Relaxed structures: RuAl

A uniaxial stress strained RuAl along [001]. Positive strain is tensile. The atoms and the rest of the lattice relaxed, so that the only stress is the imposed one.

RuAl (Pm-3m), -2.4% uniaxial strain along [001], relaxed in PBE (VASP):
{"group": "P4/mmm", "cell": {"a": 3.027, "c": 2.931}, "sites": [["Al", "1a", 0, 0, 0], ["Ru", "1d", 0.5, 0.5, 0.5]]}

RuAl (Pm-3m), -1.2% uniaxial strain along [001], relaxed in PBE (VASP):
{"group": "P4/mmm", "cell": {"a": 3.015, "c": 2.967}, "sites": [["Al", "1a", 0, 0, 0], ["Ru", "1d", 0.5, 0.5, 0.5]]}

RuAl (Pm-3m), +1.2% uniaxial strain along [001], relaxed in PBE (VASP):
{"group": "P4/mmm", "cell": {"a": 2.992, "c": 3.039}, "sites": [["Al", "1a", 0, 0, 0], ["Ru", "1d", 0.5, 0.5, 0.5]]}

RuAl (Pm-3m), +2.4% uniaxial strain along [001], relaxed in PBE (VASP):
{"group": "P4/mmm", "cell": {"a": 2.981, "c": 3.075}, "sites": [["Al", "1a", 0, 0, 0], ["Ru", "1d", 0.5, 0.5, 0.5]]}

RuAl (Pm-3m), +2.4% uniaxial strain along [001], other dimensions held, relaxed in PBE (VASP):
{"group": "P4/mmm", "cell": {"a": 3.003, "c": 3.075}, "sites": [["Al", "1a", 0, 0, 0], ["Ru", "1d", 0.5, 0.5, 0.5]]}
